Relaxed structures: Si7C4Ge3

Biaxial strain was applied to Si7C4Ge3 in the (001) plane. Positive strain is tensile. Indices refer to the conventional cell of the ordered crystal (Imm2). The atoms and the rest of the lattice relaxed, so that the only stress is the imposed one.

Si7C4Ge3 (Imm2), relaxed in LDA (CP2K):
{"group": "Imm2", "cell": {"a": 3.181, "b": 24.744, "c": 4.789}, "sites": [["C", "4d", 0, 0.1308, 0.9926], ["C", "4d", 0, 0.4284, 0.9919], ["Ge", "2a", 0, 0, 0.9818], ["Ge", "4d", 0, 0.2926, 0.9755], ["Si", "2b", 0, 0.5, 0.8294], ["Si", "4d", 0, 0.0772, 0.7121], ["Si", "4d", 0, 0.2008, 0.8336], ["Si", "4d", 0, 0.3737, 0.7137]]}

Si7C4Ge3 (Imm2), -1.2% biaxial strain in the (001) plane, relaxed in PBEsol (VASP):
{"group": "Imm2", "cell": {"a": 3.148, "b": 24.797, "c": 4.875}, "sites": [["C", "4d", 0, 0.1303, 0.9916], ["C", "4d", 0, 0.4282, 0.9909], ["Ge", "2a", 0, 0, 0.9806], ["Ge", "4d", 0, 0.2931, 0.9729], ["Si", "2b", 0, 0.5, 0.8334], ["Si", "4d", 0, 0.0772, 0.7112], ["Si", "4d", 0, 0.2009, 0.8394], ["Si", "4d", 0, 0.3742, 0.712]]}

Si7C4Ge3 (Imm2), -2.4% biaxial strain in the (001) plane, relaxed in PBEsol (VASP):
{"group": "Imm2", "cell": {"a": 3.11, "b": 24.496, "c": 4.933}, "sites": [["C", "4d", 0, 0.1304, 0.0088], ["C", "4d", 0, 0.4275, 0.0096], ["Ge", "2a", 0, 0, 0.0204], ["Ge", "4d", 0, 0.2933, 0.0253], ["Si", "2b", 0, 0.5, 0.1617], ["Si", "4d", 0, 0.0776, 0.2896], ["Si", "4d", 0, 0.2011, 0.161], ["Si", "4d", 0, 0.3739, 0.2896]]}

Si7C4Ge3 (Imm2), -3.6% biaxial strain in the (001) plane, relaxed in PBEsol (VASP):
{"group": "Imm2", "cell": {"a": 3.072, "b": 24.194, "c": 4.998}, "sites": [["C", "4d", 0, 0.0734, 0.0103], ["C", "4d", 0, 0.3695, 0.0094], ["Ge", "2b", 0, 0.5, 0.022], ["Ge", "4d", 0, 0.2065, 0.0237], ["Si", "2a", 0, 0, 0.1536], ["Si", "4d", 0, 0.1264, 0.2918], ["Si", "4d", 0, 0.2986, 0.1611], ["Si", "4d", 0, 0.4219, 0.2909]]}

Si7C4Ge3 (Imm2), -3.6% biaxial strain in the (001) plane, relaxed in LDA (CP2K):
{"group": "Imm2", "cell": {"a": 3.067, "b": 23.854, "c": 4.942}, "sites": [["C", "4d", 0, 0.1308, 0.0079], ["C", "4d", 0, 0.4272, 0.0091], ["Ge", "2a", 0, 0, 0.019], ["Ge", "4d", 0, 0.2932, 0.0212], ["Si", "2b", 0, 0.5, 0.1642], ["Si", "4d", 0, 0.0777, 0.2896], ["Si", "4d", 0, 0.2014, 0.1653], ["Si", "4d", 0, 0.3734, 0.2903]]}

Si7C4Ge3 (Imm2), -3.6% biaxial strain in the (001) plane, other dimensions held, relaxed in PBEsol (VASP):
{"group": "Imm2", "cell": {"a": 3.072, "b": 24.194, "c": 4.824}, "sites": [["C", "4d", 0, 0.1304, 0.0089], ["C", "4d", 0, 0.4277, 0.0099], ["Ge", "2a", 0, 0, 0.0215], ["Ge", "4d", 0, 0.2935, 0.0274], ["Si", "2b", 0, 0.5, 0.1609], ["Si", "4d", 0, 0.0777, 0.29], ["Si", "4d", 0, 0.2014, 0.1578], ["Si", "4d", 0, 0.3741, 0.2897]]}
